Relaxed structures: Ir2PtCuAl2

In Ir2PtCuAl2, every Ir atom was replaced by Ru or Ag. Each began in the structure of Ir2PtCuAl2, and the atoms and the lattice relaxed within its symmetry.

Ir2PtCuAl2 (C2), relaxed in PBEsol (our DFT code):
{"group": "C2", "cell": {"a": 8.372, "b": 4.809, "c": 4.925, "beta": 123.87}, "sites": [["Al", "4c", 0.1631, 0.5796, 0.9966], ["Cu", "2a", 0, 0.0927, 0], ["Ir", "4c", 0.1695, 0.4159, 0.5081], ["Pt", "2b", 0, 0.9163, 0.5]]}

Ir2PtCuAl2 (C2), relaxed in SOGGA11 (VASP):
{"group": "C2", "cell": {"a": 8.489, "b": 4.881, "c": 4.944, "beta": 124.09}, "sites": [["Al", "4c", 0.1639, 0.5806, 0.9983], ["Cu", "2a", 0, 0.0914, 0], ["Ir", "4c", 0.1683, 0.4168, 0.5079], ["Pt", "2b", 0, 0.914, 0.5]]}

Ir2PtCuAl2 (C2), relaxed in AM05 (VASP):
{"group": "C2", "cell": {"a": 8.349, "b": 4.797, "c": 4.925, "beta": 123.79}, "sites": [["Al", "4c", 0.1633, 0.5799, 0.9967], ["Cu", "2a", 0, 0.092, 0], ["Ir", "4c", 0.1694, 0.4159, 0.5076], ["Pt", "2b", 0, 0.9164, 0.5]]}

Ir2PtCuAl2 (C2), relaxed in r2SCAN+rVV10 (our DFT code):
{"group": "C2", "cell": {"a": 8.386, "b": 4.818, "c": 4.92, "beta": 123.96}, "sites": [["Al", "4c", 0.1632, 0.5796, 0.9968], ["Cu", "2a", 0, 0.0932, 0], ["Ir", "4c", 0.1693, 0.416, 0.5082], ["Pt", "2b", 0, 0.9157, 0.5]]}

Ir2PtCuAl2 (C2), relaxed in HSE06 (our DFT code):
{"group": "C2", "cell": {"a": 8.397, "b": 4.821, "c": 4.925, "beta": 123.94}, "sites": [["Al", "4c", 0.1639, 0.5795, 0.999], ["Cu", "2a", 0, 0.0944, 0], ["Ir", "4c", 0.1685, 0.4166, 0.5094], ["Pt", "2b", 0, 0.9135, 0.5]]}

Ir2PtCuAl2 (C2), relaxed in HSE03+SOC (our DFT code):
{"group": "C2", "cell": {"a": 8.383, "b": 4.817, "c": 4.938, "beta": 123.8}, "sites": [["Al", "4c", 0.164, 0.5799, 0.9986], ["Cu", "2a", 0, 0.0931, 0], ["Ir", "4c", 0.1684, 0.4166, 0.5082], ["Pt", "2b", 0, 0.9138, 0.5]]}

Ru2PtCuAl2 (C2), relaxed in PBEsol (our DFT code):
{"group": "C2", "cell": {"a": 8.369, "b": 4.783, "c": 4.906, "beta": 124.2}, "sites": [["Al", "4c", 0.1617, 0.5805, 0.9905], ["Cu", "2a", 0, 0.088, 0], ["Pt", "2b", 0, 0.9204, 0.5], ["Ru", "4c", 0.171, 0.4154, 0.5018]]}

Ru2PtCuAl2 (C2), relaxed in SOGGA11 (VASP):
{"group": "C2", "cell": {"a": 8.492, "b": 4.871, "c": 4.932, "beta": 124.55}, "sites": [["Al", "4c", 0.1626, 0.5816, 0.9916], ["Cu", "2a", 0, 0.0856, 0], ["Pt", "2b", 0, 0.9183, 0.5], ["Ru", "4c", 0.1687, 0.4165, 0.5006]]}

Ru2PtCuAl2 (C2), relaxed in AM05 (VASP):
{"group": "C2", "cell": {"a": 8.345, "b": 4.764, "c": 4.908, "beta": 124.1}, "sites": [["Al", "4c", 0.1617, 0.5804, 0.9901], ["Cu", "2a", 0, 0.0879, 0], ["Pt", "2b", 0, 0.9207, 0.5], ["Ru", "4c", 0.1715, 0.4153, 0.5019]]}

Ru2PtCuAl2 (C2), relaxed in r2SCAN+rVV10 (our DFT code):
{"group": "C2", "cell": {"a": 8.387, "b": 4.797, "c": 4.902, "beta": 124.36}, "sites": [["Al", "4c", 0.162, 0.5809, 0.9904], ["Cu", "2a", 0, 0.0875, 0], ["Pt", "2b", 0, 0.9199, 0.5], ["Ru", "4c", 0.1706, 0.4154, 0.5012]]}

Ru2PtCuAl2 (C2), relaxed in HSE06 (our DFT code):
{"group": "C2", "cell": {"a": 8.412, "b": 4.833, "c": 4.87, "beta": 124.52}, "sites": [["Al", "4c", 0.1628, 0.5816, 0.9927], ["Cu", "2a", 0, 0.0857, 0], ["Pt", "2b", 0, 0.9184, 0.5], ["Ru", "4c", 0.1676, 0.4164, 0.4996]]}

Ru2PtCuAl2 (C2), relaxed in HSE03+SOC (our DFT code):
{"group": "C2", "cell": {"a": 8.406, "b": 4.829, "c": 4.879, "beta": 124.44}, "sites": [["Al", "4c", 0.1628, 0.5816, 0.9926], ["Cu", "2a", 0, 0.0856, 0], ["Pt", "2b", 0, 0.9186, 0.5], ["Ru", "4c", 0.1678, 0.4163, 0.4996]]}

Ag2PtCuAl2 (C2), relaxed in PBEsol (our DFT code) (doubtful: the cells may differ in a second way, such as a distortion that only some of them made, so their differences needn't come from the stated change):
{"group": "C2", "cell": {"a": 8.373, "b": 5.331, "c": 5.059, "beta": 126.82}, "sites": [["Ag", "4c", 0.1214, 0.4058, 0.3808], ["Al", "4c", 0.2303, 0.6572, 0.0278], ["Cu", "2a", 0, 0.9802, 0], ["Pt", "2b", 0, 0.8939, 0.5]]}

Ag2PtCuAl2 (C2), relaxed in SOGGA11 (VASP) (doubtful: the cells may differ in a second way, such as a distortion that only some of them made, so their differences needn't come from the stated change):
{"group": "C2", "cell": {"a": 8.426, "b": 5.428, "c": 5.199, "beta": 125.2}, "sites": [["Ag", "4c", 0.1218, 0.5841, 0.8723], ["Al", "4c", 0.2477, 0.3352, 0.4886], ["Cu", "2a", 0, 0.0718, 0], ["Pt", "2b", 0, 0.0895, 0.5]]}

Ag2PtCuAl2 (C2), relaxed in AM05 (VASP) (doubtful: the cells may differ in a second way, such as a distortion that only some of them made, so their differences needn't come from the stated change):
{"group": "C2", "cell": {"a": 8.381, "b": 5.313, "c": 5.052, "beta": 126.7}, "sites": [["Ag", "4c", 0.1218, 0.4064, 0.3808], ["Al", "4c", 0.2313, 0.6574, 0.0262], ["Cu", "2a", 0, 0.9771, 0], ["Pt", "2b", 0, 0.8953, 0.5]]}

Ag2PtCuAl2 (C2), relaxed in r2SCAN+rVV10 (our DFT code) (doubtful: the cells may differ in a second way, such as a distortion that only some of them made, so their differences needn't come from the stated change):
{"group": "C2", "cell": {"a": 8.456, "b": 5.298, "c": 5.065, "beta": 126.43}, "sites": [["Ag", "4c", 0.1202, 0.589, 0.8688], ["Al", "4c", 0.2421, 0.337, 0.4682], ["Cu", "2a", 0, 0.0518, 0], ["Pt", "2b", 0, 0.0963, 0.5]]}

Ag2PtCuAl2 (C2), relaxed in HSE06 (our DFT code) (doubtful: the cells may differ in a second way, such as a distortion that only some of them made, so their differences needn't come from the stated change):
{"group": "C2", "cell": {"a": 8.41, "b": 5.329, "c": 5.142, "beta": 125.48}, "sites": [["Ag", "4c", 0.1221, 0.5857, 0.8727], ["Al", "4c", 0.2453, 0.3363, 0.4813], ["Cu", "2a", 0, 0.0651, 0], ["Pt", "2b", 0, 0.0908, 0.5]]}

Ag2PtCuAl2 (C2), relaxed in HSE03+SOC (our DFT code) (doubtful: the cells may differ in a second way, such as a distortion that only some of them made, so their differences needn't come from the stated change):
{"group": "C2", "cell": {"a": 8.41, "b": 5.334, "c": 5.137, "beta": 125.43}, "sites": [["Ag", "4c", 0.1221, 0.5854, 0.8726], ["Al", "4c", 0.2459, 0.336, 0.484], ["Cu", "2a", 0, 0.0677, 0], ["Pt", "2b", 0, 0.0895, 0.5]]}

Ag2PtCuAl2 (C2), held on the lattice of Ir2PtCuAl2, relaxed in r2SCAN (our DFT code):
{"group": "C2", "cell": {"a": 8.413, "b": 4.833, "c": 4.928, "beta": 124.01}, "sites": [["Ag", "4c", 0.1477, 0.4128, 0.4439], ["Al", "4c", 0.1898, 0.6168, 0.0018], ["Cu", "2a", 0, 0.0283, 0], ["Pt", "2b", 0, 0.9126, 0.5]]}

Ag2PtCuAl2 (C2), held on the lattice of Ir2PtCuAl2, relaxed in PBEsol (our DFT code):
{"group": "C2", "cell": {"a": 8.372, "b": 4.809, "c": 4.925, "beta": 123.87}, "sites": [["Ag", "4c", 0.1543, 0.413, 0.4627], ["Al", "4c", 0.1807, 0.6071, 0.9998], ["Cu", "2a", 0, 0.0465, 0], ["Pt", "2b", 0, 0.9133, 0.5]]}

Ag2PtCuAl2 (C2), held on the lattice of Ir2PtCuAl2, relaxed in SOGGA11 (VASP):
{"group": "C2", "cell": {"a": 8.49, "b": 4.881, "c": 4.944, "beta": 124.1}, "sites": [["Ag", "4c", 0.1482, 0.414, 0.4463], ["Al", "4c", 0.19, 0.6154, 0.0023], ["Cu", "2a", 0, 0.0306, 0], ["Pt", "2b", 0, 0.9107, 0.5]]}

Ag2PtCuAl2 (C2), held on the lattice of Ir2PtCuAl2, relaxed in AM05 (VASP):
{"group": "C2", "cell": {"a": 8.35, "b": 4.797, "c": 4.926, "beta": 123.79}, "sites": [["Ag", "4c", 0.1564, 0.4131, 0.4686], ["Al", "4c", 0.1783, 0.6038, 0.9993], ["Cu", "2a", 0, 0.0528, 0], ["Pt", "2b", 0, 0.9134, 0.5]]}

Ag2PtCuAl2 (C2), held on the lattice of Ir2PtCuAl2, relaxed in r2SCAN+rVV10 (our DFT code):
{"group": "C2", "cell": {"a": 8.386, "b": 4.817, "c": 4.92, "beta": 123.97}, "sites": [["Ag", "4c", 0.1504, 0.4128, 0.4516], ["Al", "4c", 0.186, 0.6128, 0.001], ["Cu", "2a", 0, 0.036, 0], ["Pt", "2b", 0, 0.9129, 0.5]]}

Ag2PtCuAl2 (C2), held on the lattice of Ir2PtCuAl2, relaxed in HSE06 (our DFT code):
{"group": "C2", "cell": {"a": 8.396, "b": 4.821, "c": 4.924, "beta": 123.94}, "sites": [["Ag", "4c", 0.1473, 0.413, 0.4428], ["Al", "4c", 0.1905, 0.6171, 0.0029], ["Cu", "2a", 0, 0.0285, 0], ["Pt", "2b", 0, 0.9113, 0.5]]}

Ag2PtCuAl2 (C2), held on the lattice of Ir2PtCuAl2, relaxed in HSE03+SOC (our DFT code):
{"group": "C2", "cell": {"a": 8.381, "b": 4.817, "c": 4.938, "beta": 123.79}, "sites": [["Ag", "4c", 0.1491, 0.413, 0.4482], ["Al", "4c", 0.1878, 0.6146, 0.0023], ["Cu", "2a", 0, 0.0335, 0], ["Pt", "2b", 0, 0.9114, 0.5]]}
